Relaxed structures: ScYTa2O8

In ScYTa2O8, every Sc atom was replaced by Ti or Lu. Each began in the structure of ScYTa2O8, and the atoms and the lattice relaxed within its symmetry.

LuYTa2O8 (C2), held on the lattice of ScYTa2O8, relaxed in PBE:
{"group": "C2", "cell": {"a": 6.899, "b": 10.893, "c": 5.027, "beta": 130.84}, "sites": [["Lu", "2b", 0, 0.6316, 0.5], ["O", "4c", 0.1578, 0.7875, 0.9085], ["O", "4c", 0.1631, 0.2111, 0.4151], ["O", "4c", 0.2454, 0.0316, 0.9692], ["O", "4c", 0.2459, 0.9695, 0.4665], ["Ta", "2a", 0, 0.8978, 0], ["Ta", "2b", 0, 0.1023, 0.5], ["Y", "2a", 0, 0.3686, 0]]}
